Relaxed structures: HfZrCN

In HfZrCN, every Zr atom was replaced by Ti, Nb or Mo. Each began in the structure of HfZrCN, and the atoms and the lattice relaxed within its symmetry.

HfMoCN (P3m1), relaxed in PBE (Quantum ESPRESSO):
{"group": "P3m1", "cell": {"a": 3.027, "c": 5.573}, "sites": [["C", "1a", 0, 0, 0.7341], ["Hf", "1b", "1/3", "2/3", 0.9965], ["Mo", "1c", "2/3", "1/3", 0.5052], ["N", "1a", 0, 0, 0.2643]]}

HfTiCN (P3m1), held on the lattice of HfZrCN, relaxed in PBE (Quantum ESPRESSO):
{"group": "P3m1", "cell": {"a": 3.219, "c": 5.538}, "sites": [["C", "1a", 0, 0, 0.7374], ["Hf", "1b", "1/3", "2/3", 0.9977], ["N", "1a", 0, 0, 0.2534], ["Ti", "1c", "2/3", "1/3", 0.5116]]}
